ZrW2MoSe7S (Pm)

This crystal was modelled from ZrW2MoS8 (Pmm2; itself made from MoS2 by substitution) by replacing 87.5% of the S by Se in an ordered pattern.

Method
VASP relaxed the cell in r2SCAN+D3(BJ), with PBE PAW potentials (S, Se, Zr_sv, Mo_sv, W_sv), a 450 eV cutoff, Gaussian smearing of 0.1 eV. A copy was also relaxed with rev-vdW-DF2 (VASP).

Computing times, on virtual CPUs of a shared Intel Xeon server
Method | k-points | One run
r2SCAN+D3(BJ) (VASP) | 10×3×6 | 3.7 min on 4 CPUs
rev-vdW-DF2 (VASP) | 10×3×6 | 1.7 min on 8 CPUs
HSE06+D3(BJ) (VASP) | 10×4×6 | 2.1 h on 16 CPUs
One run is the wall time to compute the 12-atom cell from scratch, at fixed geometry with those k-points, plus any analysis of its bands, orbitals and charges, which differs between methods. HSE06+D3(BJ) (VASP) takes its exact exchange from every second k-point along each axis.

The formation energy's elemental references include the S8 molecule. Optical values are for the mean permittivity over polarisations, from direct transitions, broadened by 0.1 eV or more, and lack excitons, local fields and phonons. They have a k-mesh of their own (14×4×8), which can leave them a few per cent off.

Structure
data_ZrW2MoSe7S
_symmetry_space_group_name_H-M 'Pm'
_symmetry_Int_Tables_number 6
_cell_length_a 5.87
_cell_length_b 3.361
_cell_length_c 12.901
_cell_angle_alpha 90
_cell_angle_beta 90.24
_cell_angle_gamma 90
loop_
_atom_site_label
_atom_site_fract_x
_atom_site_fract_y
_atom_site_fract_z
Se1 0.178 0.5 0.626
Se2 0.8338 0.5 0.8776
Se3 0.1764 0.5 0.3723
Se4 0.8358 0.5 0.1295
Se5 0.6576 0 0.6372
Se6 0.3336 0 0.874
Se7 0.6543 0 0.3614
S1 0.3373 0 0.1176
Zr1 0.8138 0.5 0.499
Mo1 0.1735 0.5 0.0029
W1 0.662 0 0.0033
W2 0.3439 0 0.4992

Stability
Its r2SCAN+D3(BJ) energy of mixing from ZrW2MoS8 and ZrW2MoSe8 in the Pmm2 structure is +8 meV/atom.

Properties
Property | Method and value
Formation energy (eV/atom) | r2SCAN+D3(BJ) gives −0.806, rev-vdW-DF2 gives −0.728
Volume per atom (Å³) | r2SCAN+D3(BJ) gives 21.21, rev-vdW-DF2 gives 21.18
Reflectance at 589 nm (%) | r2SCAN+D3(BJ) gives 36.0, rev-vdW-DF2 gives 40.1
Refractive index at 589 nm | r2SCAN+D3(BJ) gives 3.86, rev-vdW-DF2 gives 4.24

It has no band gap in r2SCAN+D3(BJ), and the states at the Fermi level are mainly W d and Se p. It has none in HSE06+D3(BJ) either.